Relaxed structures: BaMnPF

One point defect at a time was put into BaMnPF: F vacancy; Mn-on-P antisite; Mn vacancy. The perfect cell has 32 atoms. Its lattice was held, and the atoms relaxed.

BaMnPF (P4/nmm), spin-polarized, relaxed in PBEsol:
{"group": "P4/nmm", "origin": 2, "cell": {"a": 3.947, "c": 9.344}, "sites": [["Ba", "2c", 0.25, 0.25, 0.3234], ["F", "2b", 0.25, 0.75, 0.5], ["Mn", "2a", 0.25, 0.75, 0], ["P", "2c", 0.25, 0.25, 0.8837]]}

A neutral F vacancy in BaMnPF (P4/nmm), 32-atom cell, spin-polarized, relaxed in PBEsol:
{"group": "I-4m2", "cell": {"a": 7.895, "c": 18.688}, "sites": [["Ba", "8i", 0, 0.2545, 0.587], ["Ba", "8i", 0, 0.2555, 0.0963], ["F", "2b", 0, 0, 0.5], ["F", "4f", 0, 0.5, 0.0042], ["F", "8g", 0.2323, 0.2323, 0], ["Mn", "2c", 0, 0.5, 0.25], ["Mn", "2d", 0, 0.5, 0.75], ["Mn", "4e", 0, 0, 0.2501], ["Mn", "8h", 0.2486, 0.2514, 0.75], ["P", "8i", 0, 0.2494, 0.8088], ["P", "8i", 0, 0.2498, 0.3075]]}

A neutral F vacancy in BaMnPF (P4/nmm), 32-atom cell, spin-polarized, relaxed in r2SCAN (doubtful):
{"group": "I-4m2", "cell": {"a": 8.508, "c": 18.935}, "sites": [["Ba", "8i", 0, 0.2532, 0.5812], ["Ba", "8i", 0, 0.2601, 0.0899], ["F", "2b", 0, 0, 0.5], ["F", "4f", 0, 0.5, 0.0029], ["F", "8g", 0.2374, 0.2374, 0], ["Mn", "2c", 0, 0.5, 0.25], ["Mn", "2d", 0, 0.5, 0.75], ["Mn", "4e", 0, 0, 0.2507], ["Mn", "8h", 0.2488, 0.2512, 0.75], ["P", "8i", 0, 0.2489, 0.8244], ["P", "8i", 0, 0.25, 0.3234]]}

A neutral Mn vacancy in BaMnPF (P4/nmm), 32-atom cell, spin-polarized, relaxed in PBEsol:
{"group": "I-4m2", "cell": {"a": 7.895, "c": 18.688}, "sites": [["Ba", "8i", 0, 0.2496, 0.8392], ["Ba", "8i", 0, 0.25, 0.3382], ["F", "2c", 0, 0.5, 0.25], ["F", "2d", 0, 0.5, 0.75], ["F", "4e", 0, 0, 0.2488], ["F", "8h", 0.25, 0.25, 0.25], ["Mn", "2b", 0, 0, 0.5], ["Mn", "4f", 0, 0.5, 0.502], ["Mn", "8g", 0.245, 0.245, 0.5], ["P", "8i", 0, 0.2537, 0.5616], ["P", "8i", 0, 0.2543, 0.053]]}

A neutral Mn vacancy in BaMnPF (P4/nmm), 32-atom cell, spin-polarized, relaxed in r2SCAN (doubtful):
{"group": "I-4m2", "cell": {"a": 8.508, "c": 18.935}, "sites": [["Ba", "8i", 0, 0.2486, 0.8328], ["Ba", "8i", 0, 0.2508, 0.3318], ["F", "2c", 0, 0.5, 0.25], ["F", "2d", 0, 0.5, 0.75], ["F", "4e", 0, 0, 0.2491], ["F", "8h", 0.2488, 0.2512, 0.75], ["Mn", "2b", 0, 0, 0.5], ["Mn", "4f", 0, 0.5, 0.004], ["Mn", "8g", 0.2371, 0.2371, 0], ["P", "8i", 0, 0.2523, 0.5696], ["P", "8i", 0, 0.2605, 0.0749]]}
